Relaxed structures: Sr2Pt4NiGe3

One point defect at a time was put into Sr2Pt4NiGe3: Ge vacancy (4-fold site); Ni-on-Pt antisite (site 3 of 3); Sr interstitial. The perfect cell has 30 atoms. Its lattice was held, and the atoms relaxed.

Sr2Pt4NiGe3 (P-4m2), relaxed in PBEsol:
{"group": "P-4m2", "cell": {"a": 4.309, "c": 10.109}, "sites": [["Ge", "1b", 0.5, 0.5, 0], ["Ge", "2g", 0, 0.5, 0.3692], ["Ni", "1a", 0, 0, 0], ["Pt", "1c", 0.5, 0.5, 0.5], ["Pt", "1d", 0, 0, 0.5], ["Pt", "2g", 0, 0.5, 0.1267], ["Sr", "2g", 0, 0.5, 0.7589]]}

A neutral Ge vacancy (4-fold site) in Sr2Pt4NiGe3 (P-4m2), 30-atom cell, relaxed in r2SCAN:
{"group": "C222", "cell": {"a": 6.167, "b": 18.501, "c": 10.068}, "sites": [["Ge", "4g", 0, 0.1678, 0], ["Ge", "4k", 0.25, 0.25, 0.3708], ["Ge", "8l", 0.2469, 0.4169, 0.6283], ["Ni", "2a", 0, 0, 0], ["Ni", "4g", 0, 0.3355, 0], ["Pt", "2c", 0, 0.5, 0.5], ["Pt", "2d", 0, 0, 0.5], ["Pt", "4h", 0, 0.1633, 0.5], ["Pt", "4h", 0, 0.331, 0.5], ["Pt", "4k", 0.25, 0.25, 0.1247], ["Pt", "8l", 0.241, 0.0859, 0.8718], ["Sr", "4k", 0.25, 0.25, 0.7566], ["Sr", "8l", 0.2439, 0.419, 0.2331]]}

A neutral Ge vacancy (4-fold site) in Sr2Pt4NiGe3 (P-4m2), 30-atom cell, relaxed in PBEsol:
{"group": "C222", "cell": {"a": 6.094, "b": 18.281, "c": 10.109}, "sites": [["Ge", "4g", 0, 0.1673, 0], ["Ge", "4k", 0.25, 0.25, 0.3694], ["Ge", "8l", 0.2496, 0.4171, 0.6311], ["Ni", "2a", 0, 0, 0], ["Ni", "4g", 0, 0.3352, 0], ["Pt", "2c", 0, 0.5, 0.5], ["Pt", "2d", 0, 0, 0.5], ["Pt", "4h", 0, 0.165, 0.5], ["Pt", "4h", 0, 0.3332, 0.5], ["Pt", "4k", 0.25, 0.25, 0.1258], ["Pt", "8l", 0.2442, 0.0847, 0.8726], ["Sr", "4k", 0.25, 0.25, 0.7575], ["Sr", "8l", 0.2445, 0.4188, 0.2331]]}

A neutral Ni-on-Pt antisite (site 3 of 3) in Sr2Pt4NiGe3 (P-4m2), 30-atom cell, relaxed in r2SCAN:
30
Lattice="4.3608 4.3608 0 -8.7216 4.3608 0 0 0 10.0678" pbc="T T T"
Ni -4.361 4.361 -0.001
Pt -2.159 4.337 1.218
Pt -6.563 4.385 1.218
Pt 2.18 4.361 1.328
Sr 0.036 6.51 2.362
Sr -4.397 6.572 2.362
Sr 0 2.18 2.561
Ge -6.498 4.314 3.696
Ge -2.224 4.408 3.696
Ge 2.18 4.361 3.819
Pt -2.256 2.247 5.04
Pt -0.053 4.424 5.032
Pt -6.465 6.475 5.04
Pt -4.307 8.658 5.032
Pt -4.361 4.361 5.072
Pt -2.18 6.541 5.068
Ge 0 2.18 6.249
Ge -4.386 2.201 6.424
Ge -4.335 6.521 6.424
Sr 2.18 4.361 7.584
Sr -6.537 4.358 7.678
Sr -2.185 4.364 7.678
Ni 0 2.18 8.579
Pt 0.081 6.451 8.926
Pt -4.442 6.631 8.926
Ni -0.036 0.318 10.021
Ge -1.937 2.138 10.018
Ge 1.937 2.223 10.018
Ni 0.036 4.043 10.021
Ge -2.18 6.541 10.063

A neutral Ni-on-Pt antisite (site 3 of 3) in Sr2Pt4NiGe3 (P-4m2), 30-atom cell, relaxed in PBEsol:
30
Lattice="4.3089 4.3089 0 -8.6177 4.3089 0 0 0 10.1086" pbc="T T T"
Pt -6.484 4.335 1.235
Pt -2.134 4.283 1.235
Pt 2.154 4.309 1.338
Sr 0.036 6.431 2.361
Sr -4.345 6.496 2.361
Sr 0 2.154 2.576
Ge -6.413 4.26 3.697
Ge -2.205 4.358 3.697
Ge 2.154 4.309 3.816
Pt -0.056 4.384 5.048
Pt -4.253 8.543 5.048
Pt -2.235 2.216 5.057
Pt -4.309 4.309 5.105
Pt -6.383 6.402 5.057
Pt -2.154 6.463 5.101
Ge 0 2.154 6.262
Ge -4.334 2.178 6.482
Ge -4.284 6.439 6.482
Sr 2.154 4.309 7.614
Sr -6.461 4.309 7.718
Sr -2.157 4.309 7.718
Ni 0 2.154 8.571
Pt 0.092 6.361 8.969
Pt -4.4 6.566 8.969
Ni -0.034 0.327 10.058
Ge -1.892 2.113 10.058
Ge 1.892 2.196 10.058
Ni 0.034 3.982 10.058
Ni -4.309 4.309 10.107
Ge -2.154 6.463 10.102

A neutral Sr interstitial in Sr2Pt4NiGe3 (P-4m2), 30-atom cell, relaxed in r2SCAN:
31
Lattice="4.3608 4.3608 0 -8.7216 4.3608 0 0 0 10.0678" pbc="T T T"
Ge -2.168 2.007 0.018
Ni -4.651 4.255 0.042
Ge -2.226 6.441 0.032
Sr 0.136 4.068 0.173
Ni 0.054 1.015 0.628
Pt -2.491 4.248 1.261
Pt -6.699 4.17 1.408
Pt 2.278 4.734 1.998
Sr -4.575 6.556 2.402
Sr -0.152 6.531 2.571
Sr 0.004 2.284 2.944
Ge -2.425 4.405 3.652
Ge -6.646 4.23 3.795
Ge 1.934 4.292 4.293
Pt -2.367 2.295 5.092
Pt -4.449 4.249 5.082
Pt -6.371 6.312 5.07
Pt -2.335 6.482 5.073
Pt -4.429 8.506 5.128
Pt -0.439 4.444 5.152
Ge -0.013 2.139 6.056
Ge -0.149 6.513 6.417
Ge -4.361 6.355 6.474
Sr 2.023 4.246 7.405
Sr -6.682 4.176 7.592
Sr -2.278 4.233 7.686
Pt -0.158 1.87 8.404
Pt -0.035 6.532 8.826
Pt -4.385 6.385 8.854
Ni 3.074 3.814 9.916
Ge -6.613 6.121 9.935

A neutral Sr interstitial in Sr2Pt4NiGe3 (P-4m2), 30-atom cell, relaxed in PBEsol:
31
Lattice="4.3089 4.3089 0 -8.6177 4.3089 0 0 0 10.1086" pbc="T T T"
Ge -2.149 1.966 0.023
Ni -4.597 4.231 0.019
Ge -2.178 6.358 0.039
Sr 0.129 4.002 0.166
Ni 0.072 1.028 0.69
Pt -2.469 4.178 1.26
Pt -6.604 4.113 1.413
Pt 2.249 4.638 1.99
Sr -4.524 6.476 2.406
Sr -0.143 6.433 2.582
Sr -0.03 2.253 2.979
Ge -2.397 4.346 3.642
Ge -6.56 4.174 3.785
Ge 1.88 4.196 4.281
Pt -2.326 2.218 5.115
Pt -4.372 4.181 5.103
Pt -6.297 6.206 5.107
Pt -2.337 6.419 5.089
Pt -4.395 8.464 5.149
Pt -0.46 4.406 5.174
Ge 0.005 2.15 6.129
Ge -4.316 6.295 6.516
Ge -0.159 6.436 6.466
Sr 1.976 4.202 7.411
Sr -6.58 4.137 7.625
Sr -2.251 4.181 7.722
Pt -0.16 1.791 8.472
Pt -4.302 6.354 8.888
Pt -0.023 6.452 8.862
Ni 3.046 3.842 9.889
Ge -6.514 6.067 9.968
